Relaxed structures from a DFT study of C on Ti's site in BaTiO3 (R3m)

They can include metastable forms and reference structures, such as a clean host or a free molecule. Learned potentials proposed many of the starting structures, and made any amorphous part.

A periodic cell (Ba12CO36Ti11, charge +4), relaxed in r2SCAN:
60
Lattice="-5.6797 6.5584 -4.6628 2.8399 8.198 4.6628 5.6797 6.5584 -4.6628" pbc="T T T"
O 0.003 14.316 -6.999
O -2.807 9.849 -6.899
O -1.125 12.36 -6.881
O 1.136 12.366 -6.861
O 1.413 17.149 -6.921
O 2.812 9.821 -6.849
C 0.003 13.026 -6.819
Ti 2.798 8.345 -5.676
O -0.002 13.127 -4.701
Ba -0.016 6.527 -4.62
O 2.848 6.511 -4.555
O 1.439 9.04 -4.572
O 4.271 9.008 -4.599
Ba -2.76 11.488 -4.644
Ba 2.779 11.542 -4.634
O 2.806 16.317 -4.552
Ba 0.007 16.361 -4.646
O 1.403 18.836 -4.603
O -2.843 6.518 -4.499
O -1.308 9.126 -4.543
O -1.228 13.904 -4.539
O 1.207 13.921 -4.532
O 4.177 13.924 -4.531
Ti 5.738 9.9 -3.614
Ti 2.978 14.833 -3.377
Ti -0.066 9.601 -3.241
Ba 2.907 8.123 -2.26
O -1.377 10.634 -2.267
O 4.244 10.604 -2.272
O 1.401 10.661 -2.318
Ba 5.68 13.112 -2.316
Ba 2.824 18.009 -2.316
O -1.41 5.729 -2.187
O 1.405 5.729 -2.224
Ba -2.907 8.135 -2.249
O -0.008 8.137 -2.199
O -2.827 12.999 -2.244
O 2.83 13.045 -2.215
O -1.367 15.607 -2.239
O 1.414 15.591 -2.182
O 4.247 15.554 -2.241
Ba 0.003 13.135 -2.121
Ti 2.855 11.413 -1.292
Ti 0.013 6.425 -1.179
Ti -2.888 11.462 -1.196
Ti 0.012 16.411 -1.246
O 1.394 2.489 0.1
O 0.007 4.895 0.079
O 1.5 7.339 0.085
Ba -0.018 9.821 0.09
O 2.863 9.76 0.051
O -1.405 12.279 0.125
O 1.391 12.269 0.118
O 4.281 12.273 0.067
Ti 5.618 13.045 1.017
Ti 0.041 13.056 1.066
Ti 2.705 8.273 1.195
O 1.457 8.979 2.337
Ba 2.845 11.452 2.327
Ba 2.845 8.177 4.479

A periodic cell (Ba12CO36Ti11, charge -2), relaxed in r2SCAN:
60
Lattice="-5.6797 6.5584 -4.6628 2.8399 8.198 4.6628 5.6797 6.5584 -4.6628" pbc="T T T"
O -1.143 12.238 -7.015
O 1.093 12.291 -6.952
O -2.779 9.871 -6.896
O 2.77 9.883 -6.907
C -0.049 12.7 -6.376
Ti 2.833 8.281 -5.814
Ba 2.722 11.535 -4.651
Ba 0.007 16.254 -4.697
Ba 0.005 6.558 -4.607
O 4.243 9.122 -4.645
Ba -2.73 11.542 -4.632
O 4.272 13.978 -4.55
O 1.397 18.806 -4.613
O -2.91 6.544 -4.533
O 2.899 6.505 -4.509
O -1.442 8.947 -4.526
O 1.436 8.948 -4.521
O 2.85 16.422 -4.543
O 0.012 11.236 -4.419
O 1.58 14.03 -4.418
Ti -0.048 9.744 -3.467
Ti 5.715 9.852 -3.548
Ti 2.884 14.764 -3.494
O 5.664 8.459 -2.452
Ba -0.014 13.114 -2.443
Ba -0.007 3.317 -2.293
Ba -2.949 8.175 -2.25
Ba 2.943 8.158 -2.27
O -4.223 10.733 -2.302
O 4.223 10.745 -2.265
Ba 5.683 13.139 -2.302
Ba 2.837 17.953 -2.287
O -1.48 5.767 -2.243
O 1.448 5.751 -2.234
O 0.003 8.149 -2.193
O -1.461 10.622 -2.208
O 1.457 10.639 -2.186
O -2.858 13.134 -2.195
O 2.853 13.122 -2.175
O 1.391 15.609 -2.177
O 4.306 15.609 -2.164
O -1.405 15.662 -2.211
Ti -0.003 6.529 -1.154
Ti 2.844 11.44 -1.237
Ti -2.859 11.494 -1.176
Ti -0.005 16.425 -1.191
Ba -0.007 0.051 -0.036
O 1.43 2.562 0.011
O -0.017 5.03 0.034
Ba -0.021 9.838 0.027
O 1.394 7.428 0.102
O 2.812 9.904 0.113
O -1.407 12.308 0.057
O 1.376 12.34 0.089
O 4.296 12.293 0.109
O 4.085 7.504 0.244
Ti 2.777 8.246 1.15
Ti 0.019 13.095 1.052
Ti 5.661 13.052 1.091
O 1.364 9.094 2.468

A periodic cell (Ba12CO36Ti11, charge -1, atomic moments summing to 0.7 μB), relaxed in r2SCAN:
60
Lattice="-5.6797 6.5584 -4.6628 2.8399 8.198 4.6628 5.6797 6.5584 -4.6628" pbc="T T T"
O -2.788 9.882 -6.888
O 2.785 9.882 -6.905
O 1.448 17.283 -6.911
O -1.137 12.361 -6.85
O 1.129 12.378 -6.845
C -0.005 12.714 -6.372
Ti 2.829 8.259 -5.843
Ba 0.002 16.256 -4.677
Ba 0.004 6.573 -4.621
O 4.249 9.098 -4.63
Ba -2.78 11.531 -4.615
Ba 2.77 11.527 -4.645
O 4.271 13.971 -4.559
O -2.894 6.54 -4.525
O 2.887 6.502 -4.502
O -1.437 8.97 -4.533
O 1.429 8.97 -4.539
O -0.003 11.287 -4.473
O 2.851 16.423 -4.544
O 1.397 18.854 -4.543
O 1.559 14.019 -4.449
Ti -0.024 9.774 -3.515
Ti 5.687 9.802 -3.536
Ti 2.865 14.752 -3.517
O 5.671 8.391 -2.422
Ba -0.025 13.134 -2.443
Ba -0.003 3.296 -2.288
O -1.467 5.751 -2.253
Ba -2.897 8.186 -2.262
Ba 2.889 8.162 -2.277
O 4.221 10.718 -2.267
Ba 5.684 13.132 -2.316
Ba 2.835 17.964 -2.298
O 1.444 5.742 -2.242
O -0.002 8.159 -2.214
O 1.447 10.647 -2.215
O -1.46 10.657 -2.198
O -2.863 13.125 -2.19
O 2.852 13.11 -2.192
O 1.395 15.619 -2.181
O 4.296 15.609 -2.179
O -1.409 15.657 -2.207
Ti 2.836 11.432 -1.253
Ti -0.008 6.527 -1.163
Ti -2.852 11.48 -1.191
Ti -0.007 16.42 -1.197
O 1.422 2.55 0.036
O -0.009 5.009 0.038
Ba -0.023 9.827 0.017
O 1.395 7.424 0.098
O 2.808 9.89 0.1
O -1.407 12.334 0.115
O 1.395 12.328 0.065
O 4.27 12.283 0.09
O 4.101 7.482 0.201
Ti 0.07 13.074 1.032
Ti 2.797 8.23 1.123
Ti 5.597 13.029 1.058
O 1.37 9.084 2.459
Ba 2.835 8.225 4.617

A periodic cell (Ba12CO36Ti11, charge +3, atomic moments summing to 0.9 μB), relaxed in r2SCAN:
60
Lattice="-5.6797 6.5584 -4.6628 2.8399 8.198 4.6628 5.6797 6.5584 -4.6628" pbc="T T T"
O -1.171 12.371 -6.991
O -2.8 9.839 -6.89
O 2.84 9.859 -6.867
O -0.028 14.323 -6.899
O 1.45 17.163 -6.906
C -0.046 13.026 -6.779
O 1.075 12.364 -6.749
Ti 2.734 8.299 -5.775
O -0.59 12.93 -4.675
Ba 0.054 16.293 -4.651
Ba 0.012 6.529 -4.634
O 4.299 9.008 -4.564
O -1.322 9.128 -4.552
O 1.433 9.076 -4.581
Ba -2.876 11.411 -4.618
Ba 2.771 11.55 -4.642
O 4.336 13.937 -4.564
O 2.908 16.405 -4.573
O 1.427 18.825 -4.611
O -2.822 6.531 -4.501
O 2.845 6.493 -4.548
O -4.295 9.02 -4.545
O 1.606 13.999 -4.382
Ti 5.655 9.874 -3.63
Ti 2.913 14.787 -3.52
Ti -0.067 9.62 -3.27
Ba -2.916 8.134 -2.254
Ba 2.856 8.138 -2.313
O -1.348 10.655 -2.288
O 1.432 10.667 -2.315
O -2.804 13.04 -2.268
Ba 5.679 13.109 -2.294
O -1.341 15.586 -2.259
Ba 2.827 18.007 -2.329
O -1.416 5.739 -2.2
O 1.414 5.724 -2.221
O 0 8.147 -2.235
O 4.286 10.571 -2.247
O 2.923 13.021 -2.172
Ba 0.068 13.143 -2.179
O 1.446 15.616 -2.165
O 4.337 15.609 -2.179
Ti 2.886 11.402 -1.274
Ti -0.022 6.455 -1.158
Ti -2.895 11.465 -1.197
Ti 0.025 16.4 -1.233
O 4.235 7.397 0.032
O -0.015 4.888 0.075
O 1.476 7.349 0.086
O 2.871 9.749 0.068
Ba -0.012 9.838 0.066
O 4.311 12.238 0.095
O -1.366 12.326 0.123
O 1.429 12.273 0.101
Ti 5.629 13.052 1.044
Ti 0.084 13.045 1.058
Ti 2.663 8.258 1.209
Ba 2.858 11.448 2.334
O 1.443 9.007 2.374
Ba 2.86 8.182 4.496

A periodic cell (Ba26CO78Ti25), relaxed in r2SCAN:
130
Lattice="-2.8399 11.4772 -4.6628 -8.5196 -1.6396 -9.3255 -5.6797 6.5584 9.3255" pbc="T T T"
Ba -11.317 9.838 -13.926
O -9.915 4.14 -11.559
O -10.084 9.288 -11.412
C -10.518 10.329 -10.776
O -10.081 10.58 -9.581
Ba -8.528 8.221 -9.291
O -8.486 3.247 -9.233
O -9.908 5.689 -9.228
O -7.131 10.687 -9.235
O -14.229 13.149 -9.204
O -11.344 8.016 -9.128
O -12.922 10.764 -9.099
Ti -8.419 1.768 -8.218
Ti -11.294 6.539 -8.177
Ti -8.315 11.588 -8.092
Ba -11.36 9.821 -7.083
Ba -8.504 4.946 -6.952
O -8.568 9.836 -6.99
Ba -5.643 9.849 -6.967
O -9.958 12.268 -6.961
O -9.903 2.389 -6.891
O -7.086 2.448 -6.91
O -11.329 4.821 -6.854
O -5.688 4.893 -6.88
O -9.928 7.341 -6.882
O -12.811 7.372 -6.864
O -7.127 7.398 -6.926
O -12.756 12.348 -6.847
O -8.368 -0.251 -6.746
Ti -11.329 3.224 -5.879
Ti -5.636 3.322 -5.864
Ti -8.461 8.24 -5.886
Ti -11.313 13.098 -5.925
Ba -11.331 6.557 -4.654
O -7.188 8.995 -4.669
Ba -8.516 1.621 -4.625
O -5.689 1.6 -4.576
O -7.1 4.098 -4.563
O -4.246 4.117 -4.56
O -8.512 6.511 -4.562
Ba -5.678 6.584 -4.639
O -12.766 9.044 -4.57
O -9.986 9.045 -4.581
O -4.293 9.004 -4.625
Ba -14.196 11.492 -4.641
O -11.347 11.471 -4.573
Ba -8.495 11.477 -4.636
O -5.716 11.472 -4.643
O -9.883 13.927 -4.57
O -12.76 13.976 -4.564
O -9.888 4.087 -4.545
O -15.567 14.024 -4.481
Ti -8.478 4.919 -3.558
Ti -11.336 9.864 -3.592
Ti -14.068 14.771 -3.601
Ti -2.818 4.97 -3.543
Ti -5.606 9.888 -3.538
O -4.432 10.571 -2.412
O -4.261 0.828 -2.292
Ba -11.347 3.295 -2.322
Ba -5.644 3.317 -2.301
O -5.701 8.143 -2.269
Ba -14.157 8.231 -2.328
Ba -8.497 8.203 -2.339
Ba -2.844 8.323 -2.264
O -7.159 10.666 -2.266
Ba -11.318 13.12 -2.313
O -8.487 3.24 -2.221
O -2.816 3.248 -2.187
O -7.066 5.733 -2.225
O -12.746 5.759 -2.209
O -9.953 5.754 -2.222
O -4.258 5.754 -2.23
O -11.353 8.18 -2.225
O -12.813 10.714 -2.232
O -9.923 10.68 -2.239
Ba -5.581 13.048 -2.246
O -8.5 13.098 -2.228
O -14.208 13.172 -2.219
O -12.765 15.612 -2.225
Ti -11.325 6.571 -1.241
Ti -5.619 6.594 -1.222
Ti -8.48 11.492 -1.237
Ti -14.201 11.557 -1.244
Ti -2.681 1.695 -1.113
Ba -8.454 4.943 -0.002
Ba -2.83 4.937 0.026
Ba -11.303 9.875 -0.011
Ba -5.546 9.902 -0.032
Ba -8.506 14.759 0.017
O -1.377 2.429 0.129
O -4.248 2.456 0.115
O -11.322 4.929 0.13
O -5.663 4.862 0.115
O -4.252 7.331 0.088
O -12.784 7.397 0.139
O -9.858 7.434 0.087
O -7.078 7.417 0.091
O -8.475 9.843 0.091
O -12.759 12.319 0.091
O -9.979 12.318 0.101
O -7.125 12.328 0.1
O -11.356 14.743 0.103
Ti -5.627 3.253 1.095
Ti -8.415 8.258 1.073
Ti -11.355 13.14 1.084
Ti -5.713 13.145 1.136
Ba -5.641 6.553 2.339
Ba -11.131 6.689 2.287
Ba -8.504 11.5 2.349
O -7.118 4.11 2.448
O -4.208 4.077 2.44
O -8.464 6.54 2.44
O -7.072 9.039 2.426
O -9.94 9.079 2.444
O -9.912 13.954 2.42
O -5.699 11.463 2.465
O -7.136 13.988 2.5
O -8.51 16.392 2.452
Ti -8.471 4.933 3.436
Ti -5.647 9.857 3.431
Ti -8.549 14.784 3.443
Ba -8.458 8.244 4.69
O -7.077 5.756 4.777
O -4.282 5.764 4.775
O -5.676 8.181 4.786
O -7.128 10.688 4.79
O -8.52 13.113 4.792
Ti -5.645 6.57 5.765
O -7.103 7.407 7.118

A periodic cell (Ba26CO78Ti25, charge +2), relaxed in r2SCAN:
130
Lattice="-2.8399 11.4772 -4.6628 -8.5196 -1.6396 -9.3255 -5.6797 6.5584 9.3255" pbc="T T T"
O -9.923 4.149 -11.528
O -11.489 11.019 -11.469
O -10.428 9.016 -11.272
C -11.573 9.718 -11.132
O -11.924 9.576 -9.602
Ba -8.588 8.273 -9.297
O -12.858 10.649 -9.268
O -8.559 3.286 -9.217
O -10.018 5.874 -9.202
O -14.192 13.074 -9.234
O -9.732 10.769 -9.058
Ti -8.549 1.734 -8.276
Ti -8.434 11.537 -8.183
Ti -11.376 6.32 -7.977
Ba -5.679 9.849 -6.99
Ba -11.328 9.89 -6.971
O -9.956 2.412 -6.864
O -7.136 2.402 -6.876
O -11.356 4.884 -6.894
Ba -8.507 4.905 -6.944
O -5.724 4.858 -6.883
O -12.758 7.445 -6.936
O -9.977 7.443 -6.942
O -7.149 7.382 -6.88
O -12.75 12.31 -6.887
O -8.474 9.81 -6.827
O -9.933 12.356 -6.845
Ti -5.707 3.223 -5.887
Ti -8.524 8.205 -5.896
Ti -11.34 13.122 -5.917
Ti -11.366 3.094 -5.775
Ba -8.506 1.497 -4.653
O -4.193 -0.785 -4.551
O -5.636 1.688 -4.553
O -9.932 4.082 -4.555
O -7.147 4.091 -4.555
O -4.227 4.133 -4.555
O -8.553 6.512 -4.561
Ba -5.71 6.529 -4.646
Ba -11.355 6.56 -4.596
O -12.752 9.045 -4.557
O -9.968 9.035 -4.55
O -4.281 8.99 -4.604
O -5.697 11.425 -4.574
Ba -14.21 11.463 -4.624
O -11.361 11.458 -4.551
Ba -8.517 11.503 -4.631
O -12.806 13.952 -4.569
O -7.073 9.012 -4.545
O -15.604 13.944 -4.541
O -9.933 13.973 -4.539
Ti -8.537 4.871 -3.578
Ti -2.851 4.921 -3.565
Ti -11.352 9.848 -3.576
Ti -5.727 9.842 -3.577
Ti -14.145 14.697 -3.614
O -4.169 10.704 -2.376
Ba -11.377 3.279 -2.304
Ba -5.677 3.303 -2.306
Ba -14.196 8.216 -2.333
Ba -8.538 8.184 -2.316
Ba -2.879 8.164 -2.299
Ba -11.356 13.129 -2.305
Ba -5.701 13.078 -2.307
O -4.2 0.874 -2.181
O -8.532 3.265 -2.225
O -2.823 3.281 -2.221
O -9.994 5.746 -2.197
O -12.763 5.756 -2.23
O -7.078 5.763 -2.22
O -4.293 5.757 -2.212
O -11.38 8.176 -2.206
O -5.678 8.188 -2.222
O -12.836 10.722 -2.211
O -9.927 10.666 -2.222
O -7.114 10.661 -2.229
O -8.535 13.081 -2.207
O -14.237 13.163 -2.22
O -12.841 15.599 -2.211
Ti -2.813 1.668 -1.229
Ti -11.372 6.562 -1.225
Ti -5.708 6.565 -1.236
Ti -14.212 11.537 -1.246
Ti -8.548 11.471 -1.227
Ba -8.527 4.931 0.019
Ba -2.876 4.905 0.013
Ba -11.371 9.84 0.015
Ba -5.738 9.825 0.018
Ba -8.583 14.754 0.029
O -4.294 2.494 0.129
O -1.416 2.482 0.126
O -5.677 4.917 0.13
O -12.852 7.397 0.141
O -9.952 7.383 0.119
O -7.146 7.392 0.109
O -4.221 7.493 0.134
O -8.544 9.805 0.112
O -12.805 12.319 0.113
O -10.006 12.303 0.104
O -7.125 12.312 0.142
O -11.404 14.722 0.114
O -11.415 4.883 0.164
Ti -5.7 3.285 1.101
Ti -8.573 8.175 1.093
Ti -11.41 13.111 1.091
Ti -5.863 13.089 1.282
Ba -11.476 6.496 2.405
O -8.545 6.538 2.43
Ba -5.729 6.53 2.362
O -9.99 9.012 2.433
O -7.05 9.05 2.446
Ba -8.595 11.451 2.367
O -5.683 11.482 2.425
O -9.917 13.937 2.444
O -7.089 13.905 2.412
O -8.516 16.337 2.434
O -7.161 4.116 2.453
O -4.234 4.109 2.474
Ti -8.577 4.943 3.438
Ti -5.684 9.824 3.443
Ti -8.63 14.791 3.504
Ba -8.505 8.213 4.673
O -5.647 8.187 4.735
O -4.265 5.741 4.773
O -7.053 5.766 4.766
O -7.103 10.681 4.761
O -8.516 13.098 4.772
Ti -5.67 6.566 5.743
O -7.106 7.41 7.09
Ba -5.684 6.566 9.274

A periodic cell (Ba26CO78Ti25, charge +4), relaxed in r2SCAN:
130
Lattice="-2.8399 11.4772 -4.6628 -8.5196 -1.6396 -9.3255 -5.6797 6.5584 9.3255" pbc="T T T"
O -9.906 4.142 -11.525
O -10.227 9.1 -11.532
C -11.356 9.755 -11.494
Ba -8.543 8.252 -9.295
O -11.374 9.871 -9.314
O -8.539 3.288 -9.211
O -9.994 5.883 -9.202
O -12.592 10.67 -9.196
O -10.152 10.659 -9.183
O -7.214 10.672 -9.193
O -14.156 13.104 -9.227
Ti -8.48 1.754 -8.267
Ti -11.365 6.327 -7.97
Ti -8.39 11.579 -8.031
O -8.521 -0.439 -6.99
Ba -8.493 4.921 -6.952
Ba -5.684 9.85 -6.999
O -9.946 2.408 -6.882
O -7.134 2.416 -6.9
O -11.347 4.885 -6.899
O -5.709 4.859 -6.877
O -12.747 7.446 -6.932
O -9.97 7.444 -6.936
O -7.147 7.404 -6.89
O -8.538 9.823 -6.856
O -12.757 12.338 -6.851
O -9.956 12.331 -6.842
Ba -11.36 9.886 -6.738
Ti -5.68 3.271 -5.887
Ti -8.545 8.191 -5.905
Ti -11.337 13.15 -5.884
Ti -11.351 3.098 -5.796
Ba -5.695 6.538 -4.651
Ba -8.502 1.644 -4.614
O -9.917 4.12 -4.559
O -7.132 4.119 -4.551
O -4.241 4.106 -4.551
O -8.535 6.542 -4.575
Ba -11.355 6.569 -4.588
O -7.07 9.029 -4.57
O -4.248 9.018 -4.59
Ba -14.201 11.486 -4.587
Ba -8.524 11.502 -4.597
O -15.593 13.96 -4.565
O -12.791 13.979 -4.556
O -5.734 1.586 -4.529
O -12.743 9.05 -4.51
O -9.956 9.04 -4.517
O -5.657 11.428 -4.549
O -11.354 11.474 -4.497
O -9.906 13.975 -4.537
Ti -8.532 4.918 -3.578
Ti -2.848 4.934 -3.568
Ti -5.772 9.819 -3.591
Ti -14.148 14.745 -3.623
Ti -11.349 9.847 -3.509
Ba -11.357 3.306 -2.308
Ba -5.676 3.329 -2.298
O -12.745 5.782 -2.261
Ba -14.18 8.237 -2.335
Ba -8.519 8.198 -2.308
Ba -2.837 8.161 -2.306
Ba -11.34 13.135 -2.301
Ba -5.641 13.071 -2.276
O -4.283 0.824 -2.237
O -8.512 3.273 -2.217
O -2.843 3.259 -2.21
O -9.961 5.77 -2.212
O -7.049 5.799 -2.218
O -4.268 5.775 -2.215
O -11.355 8.203 -2.192
O -5.632 8.226 -2.232
O -12.805 10.721 -2.186
O -9.868 10.681 -2.191
O -7.041 10.66 -2.228
O -3.96 10.728 -2.219
O -8.486 13.08 -2.197
O -14.223 13.159 -2.217
O -12.822 15.606 -2.221
Ti -2.742 1.724 -1.159
Ti -11.344 6.573 -1.226
Ti -5.679 6.59 -1.239
Ti -8.506 11.481 -1.211
Ti -14.195 11.551 -1.24
Ba -8.502 4.946 0.012
Ba -2.85 4.922 0.014
Ba -11.333 9.861 0.027
Ba -5.66 9.86 0.044
Ba -8.551 14.75 0.025
O -4.275 2.471 0.117
O -1.424 2.467 0.075
O -11.38 4.912 0.113
O -5.647 4.915 0.129
O -12.835 7.416 0.106
O -9.913 7.41 0.115
O -7.111 7.411 0.111
O -4.193 7.51 0.122
O -8.487 9.828 0.124
O -12.768 12.332 0.119
O -9.949 12.323 0.117
O -6.969 12.319 0.135
O -11.389 14.739 0.114
Ti -5.662 3.285 1.094
Ti -8.523 8.198 1.093
Ti -11.376 13.135 1.083
Ti -5.804 13.146 1.349
Ba -5.715 6.54 2.347
O -8.534 6.544 2.447
Ba -11.388 6.555 2.386
O -7.044 9.058 2.445
Ba -8.556 11.471 2.367
O -7.075 13.922 2.415
O -8.515 16.337 2.403
O -7.156 4.124 2.451
O -4.217 4.1 2.462
O -9.982 9.029 2.455
O -5.661 11.494 2.455
O -9.914 13.947 2.452
Ti -8.543 4.928 3.413
Ti -5.696 9.83 3.457
Ti -8.634 14.816 3.506
Ba -8.519 8.21 4.683
O -5.662 8.189 4.726
O -4.285 5.745 4.751
O -7.092 5.771 4.759
O -7.108 10.672 4.765
O -8.512 13.09 4.775
Ti -5.673 6.564 5.7
O -7.15 7.419 7.074
Ba -5.663 6.575 9.115

A periodic cell (Ba26CO78Ti25, charge +3, atomic moments summing to 0.9 μB), relaxed in r2SCAN:
130
Lattice="-2.8399 11.4772 -4.6628 -8.5196 -1.6396 -9.3255 -5.6797 6.5584 9.3255" pbc="T T T"
O -11.391 11.03 -11.551
O -9.91 4.145 -11.532
C -11.406 9.742 -11.454
O -10.291 9.077 -11.418
Ba -8.562 8.262 -9.3
O -12.048 9.649 -9.28
O -12.856 10.713 -9.291
O -8.55 3.285 -9.225
O -10.008 5.882 -9.208
O -7.061 10.679 -9.224
O -14.184 13.08 -9.235
O -9.791 10.721 -9.041
Ti -8.531 1.728 -8.296
Ti -8.463 11.51 -8.194
Ti -11.373 6.316 -7.977
Ba -8.501 4.897 -6.959
Ba -5.69 9.848 -7.006
O -9.945 2.393 -6.868
O -7.125 2.398 -6.888
O -11.346 4.874 -6.907
O -5.713 4.851 -6.889
O -12.752 7.431 -6.926
O -9.969 7.437 -6.941
O -7.144 7.374 -6.891
O -12.754 12.302 -6.901
O -8.473 9.8 -6.824
Ba -11.3 9.882 -6.814
O -9.94 12.353 -6.842
Ti -5.702 3.226 -5.895
Ti -8.528 8.182 -5.907
Ti -11.337 13.129 -5.909
Ti -11.358 3.081 -5.787
Ba -5.704 6.517 -4.654
Ba -8.481 1.545 -4.642
O -5.654 1.658 -4.561
O -9.923 4.083 -4.563
O -7.142 4.083 -4.564
O -4.225 4.123 -4.561
O -8.543 6.51 -4.572
Ba -11.354 6.552 -4.601
O -7.076 9 -4.556
O -4.267 8.997 -4.598
O -5.669 11.41 -4.559
Ba -14.207 11.467 -4.607
Ba -8.518 11.503 -4.632
O -12.809 13.955 -4.579
O -12.744 9.044 -4.54
O -9.96 9.029 -4.531
O -11.357 11.46 -4.529
O -15.606 13.959 -4.548
O -9.927 13.971 -4.548
Ti -8.538 4.877 -3.589
Ti -2.851 4.919 -3.574
Ti -5.773 9.811 -3.592
Ti -14.15 14.715 -3.627
Ti -11.353 9.838 -3.539
Ba -11.371 3.286 -2.317
Ba -5.673 3.294 -2.316
O -12.749 5.764 -2.263
Ba -2.858 8.149 -2.305
Ba -14.197 8.217 -2.344
Ba -8.535 8.176 -2.315
O -4.009 10.73 -2.327
Ba -11.35 13.13 -2.311
Ba -5.696 13.08 -2.334
O -4.212 0.858 -2.188
O -8.527 3.259 -2.233
O -2.826 3.274 -2.23
O -9.978 5.75 -2.213
O -7.06 5.769 -2.23
O -4.278 5.758 -2.222
O -11.368 8.185 -2.206
O -5.651 8.205 -2.229
O -7.062 10.648 -2.234
O -12.816 10.716 -2.206
O -9.896 10.664 -2.214
O -8.511 13.069 -2.212
O -14.229 13.159 -2.224
O -12.827 15.599 -2.227
Ti -2.826 1.668 -1.247
Ti -11.363 6.56 -1.233
Ti -5.695 6.557 -1.245
Ti -14.203 11.538 -1.247
Ti -8.538 11.472 -1.223
Ba -8.516 4.927 0.007
Ba -2.862 4.901 0.005
Ba -11.359 9.843 0.017
Ba -5.773 9.773 0.045
Ba -8.571 14.749 0.021
O -4.285 2.484 0.118
O -1.402 2.47 0.111
O -11.405 4.893 0.13
O -5.665 4.915 0.114
O -12.838 7.395 0.115
O -9.94 7.382 0.108
O -7.136 7.387 0.102
O -4.21 7.496 0.124
O -8.525 9.801 0.111
O -12.784 12.316 0.11
O -9.97 12.301 0.099
O -7.06 12.304 0.136
O -11.393 14.718 0.105
Ti -5.69 3.287 1.09
Ti -8.568 8.167 1.093
Ti -11.393 13.112 1.088
Ti -5.87 13.117 1.335
Ba -5.719 6.523 2.348
O -7.15 4.11 2.44
Ba -11.415 6.522 2.382
O -8.538 6.534 2.421
O -9.981 9.006 2.428
O -7.044 9.049 2.437
Ba -8.587 11.446 2.367
O -5.656 11.484 2.413
O -9.922 13.934 2.444
O -7.102 13.916 2.435
O -8.522 16.33 2.41
O -4.225 4.095 2.457
Ti -8.564 4.933 3.424
Ti -5.685 9.818 3.446
Ti -8.644 14.797 3.506
O -7.061 5.758 4.742
Ba -8.514 8.205 4.668
O -5.651 8.183 4.718
O -7.095 10.677 4.748
O -4.269 5.737 4.751
O -8.516 13.093 4.773
Ti -5.674 6.559 5.703
O -7.121 7.409 7.055
Ba -5.688 6.574 9.127

A periodic cell (Ba12CO36Ti11, charge +4), relaxed in HSE06:
60
Lattice="-5.6797 6.5584 -4.6628 2.8399 8.198 4.6628 5.6797 6.5584 -4.6628" pbc="T T T"
O 0.008 14.27 -7.011
O -2.802 9.844 -6.889
O -1.105 12.342 -6.887
O 1.433 17.155 -6.918
O 2.81 9.799 -6.821
O 1.128 12.345 -6.85
C 0.008 12.997 -6.837
Ti 2.783 8.372 -5.687
Ba -2.756 11.487 -4.654
Ba 0.007 16.359 -4.666
O 1.453 9.031 -4.56
O 4.28 9.013 -4.607
Ba 2.778 11.557 -4.638
O -0.027 13.159 -4.645
O 1.394 18.826 -4.61
O -2.84 6.501 -4.475
O 2.849 6.484 -4.543
O -1.276 9.157 -4.515
O -1.211 13.938 -4.532
O 1.158 13.932 -4.503
O 4.143 13.93 -4.497
O 2.8 16.294 -4.52
Ti 5.726 9.909 -3.666
Ti 3.001 14.853 -3.38
Ti -0.06 9.59 -3.236
Ba 2.929 8.11 -2.264
O 4.232 10.604 -2.275
O 1.414 10.662 -2.315
Ba 5.677 13.12 -2.327
Ba 2.819 18.003 -2.329
O -1.395 5.734 -2.164
O 1.381 5.738 -2.21
Ba -2.927 8.129 -2.246
O -0.01 8.146 -2.201
O -1.381 10.63 -2.245
O -2.827 12.98 -2.232
O 2.833 13.025 -2.195
O -1.357 15.624 -2.213
O 4.25 15.56 -2.235
Ba 0.006 13.145 -2.116
O 1.404 15.606 -2.146
Ti 2.858 11.41 -1.332
Ti -2.89 11.454 -1.257
Ti 0.003 16.427 -1.284
Ti 0.017 6.412 -1.223
Ba 2.83 14.714 0.028
O 1.382 2.514 0.107
O 0.007 4.903 0.078
O 1.518 7.345 0.101
O 2.864 9.745 0.062
Ba -0.02 9.837 0.087
O -1.383 12.281 0.14
O 1.375 12.277 0.134
O 4.292 12.267 0.067
Ti 5.639 13.032 0.966
Ti 0.03 13.063 1.047
Ti 2.677 8.292 1.172
O 1.463 8.978 2.332
Ba 2.847 11.448 2.295
Ba 2.84 8.174 4.464

A periodic cell (Ba12CO36Ti11, charge +3, net moment 1 μB), relaxed in HSE06:
60
Lattice="-5.6797 6.5584 -4.6628 2.8399 8.198 4.6628 5.6797 6.5584 -4.6628" pbc="T T T"
O -1.139 12.368 -6.989
O -2.794 9.834 -6.873
O -0.018 14.294 -6.897
O 1.482 17.174 -6.894
O 2.838 9.851 -6.847
C -0.032 13.013 -6.799
O 1.076 12.36 -6.747
Ti 2.716 8.326 -5.804
Ba 0.063 16.288 -4.663
O 4.303 9.013 -4.561
O 1.432 9.089 -4.566
Ba -2.898 11.394 -4.628
Ba 2.762 11.564 -4.648
O -0.704 12.928 -4.599
O 4.331 13.953 -4.552
O 2.916 16.403 -4.57
O 1.411 18.819 -4.607
O -2.811 6.517 -4.485
O 2.839 6.468 -4.53
O -1.306 9.147 -4.524
O 1.618 14.014 -4.354
Ti 5.637 9.877 -3.671
Ti 2.933 14.795 -3.567
Ti -0.06 9.596 -3.278
Ba -2.925 8.131 -2.273
Ba 2.865 8.118 -2.316
O -1.341 10.656 -2.271
O 1.451 10.669 -2.302
Ba 5.674 13.113 -2.307
Ba 2.826 18.002 -2.344
O -1.413 5.747 -2.18
O 1.373 5.739 -2.192
O -0.001 8.152 -2.244
O 4.286 10.556 -2.236
O -2.809 13.027 -2.246
O 2.941 12.991 -2.162
Ba 0.091 13.153 -2.173
O -1.323 15.598 -2.236
O 4.344 15.627 -2.158
O 1.439 15.636 -2.142
Ti 2.894 11.391 -1.307
Ti -2.874 11.453 -1.255
Ti 0.025 16.403 -1.272
Ti -0.033 6.438 -1.196
O 4.22 7.422 0.05
Ba 2.865 14.717 0.002
O 1.368 2.481 0.135
O -0.027 4.892 0.077
O 1.476 7.362 0.115
O 2.861 9.739 0.09
Ba -0.018 9.848 0.059
O 4.321 12.23 0.099
O -1.341 12.33 0.133
O 1.422 12.281 0.111
Ti 5.654 13.031 0.993
Ti 0.08 13.052 1.032
Ti 2.621 8.274 1.193
Ba 2.868 11.442 2.307
O 1.439 9.012 2.387
Ba 2.864 8.178 4.475
